Orthorhombic Mo2RhIr from first principles

Mo2RhIr was built from Mo2RhPt (Pmmm) by replacing Pt by Ir.

We optimised the atoms and lattice with plane-wave r2SCAN in our DFT code, keeping the symmetry. For comparison we relaxed it with PBEsol (our DFT code).

Computing times, on virtual CPUs of a shared AMD EPYC server
Method | k-points | One run
r2SCAN (our DFT code) | 14×9×7 | 32 s on 1 CPU
PBEsol (our DFT code) | 14×9×7 | 20 s on 1 CPU
MS-PBEl (VASP) | 14×9×7 | not given
rSCAN (GPAW) | 14×9×7 | not given
HSE06 (our DFT code) | 11×7×6 | 64 s on 2 CPUs
HISS (our DFT code) | 11×7×6 | 60 s on 2 CPUs
PBEsol+DMFT (w2dynamics) | 16×10×8 | not given
One run is the wall time to compute the 4-atom cell from scratch, at fixed geometry with those k-points, plus any analysis of its bands, orbitals and charges, which differs between methods. DMFT's k-points and times are for primitive cells, which can have fewer atoms, and one run covers its bands and all the iterations of its loop.

The plasma energy is the unscreened one, from the bands' slopes on the Fermi surface, which was sampled on a fine grid of its own, and not on the k-mesh. It is not the plasmon's energy, which is shifted by transitions between bands. Among metals that have been measured, Drude fits to optical data mostly come within 10% of such values for simple and noble metals. They are up to about 40% lower for transition metals and their compounds, and lower still for strongly correlated ones. The mean over directions is a root mean square. Spin-orbit coupling can matter with Ir: in tests on metals with 5d elements, it lowered the plasma energy by 5% typically and 17% at most. The resistivity is only the part that phonons cause in a perfect, ordered crystal, by the Boltzmann equation with harmonic phonons and no thermal expansion. In tests, half of 74 compounds measured 1.1 to 2 times r2SCAN's value, or 1.2 to 2.1 times PBEsol's, in part from their defects. A quarter measured more, carbides often several times as much, and a few about a third less than was computed. Spin-orbit coupling is left out, and can matter with Ir: in tests with Ta, W, Re, Ir and Pt, leaving it out put the resistivity 4 to 36% low. The mean over directions is the inverse of the mean conductivity, and is near a polycrystal's value.

data_Mo2RhIr
_symmetry_space_group_name_H-M 'Pmmm'
_symmetry_Int_Tables_number 47
_cell_length_a 2.74
_cell_length_b 3.895
_cell_length_c 5.48
_cell_angle_alpha 90
_cell_angle_beta 90
_cell_angle_gamma 90
loop_
_atom_site_label
_atom_site_fract_x
_atom_site_fract_y
_atom_site_fract_z
Mo1 0 0 0.2517
Rh1 0.5 0.5 0
Ir1 0.5 0.5 0.5

Property | r2SCAN | PBEsol
Formation energy (eV/atom) | −0.256 | −0.261
Volume per atom (Å³) | 14.62 | 14.40
Resistivity from phonons at 300 K (mean over directions), in μΩ cm | 7.9 | 7.2
Drude plasma energy (mean over directions), in eV | 7.18 | 7.18

It has no band gap in r2SCAN. It has none in HSE06 or HISS either. Dynamical mean-field theory (PBEsol+DMFT in w2dynamics; U = 3.2 eV and J = 0.53 eV on Mo d; U = 4.5 eV and J = 0.67 eV on Rh d) describes the paramagnet at 600 K. Such results depend on U and J. The paramagnet is a Fermi liquid. It has a mass enhancement of 1.1 and no large unscreened d moment.

At 0 K, r2SCAN finds no imaginary vibration in a supercell of 120 atoms.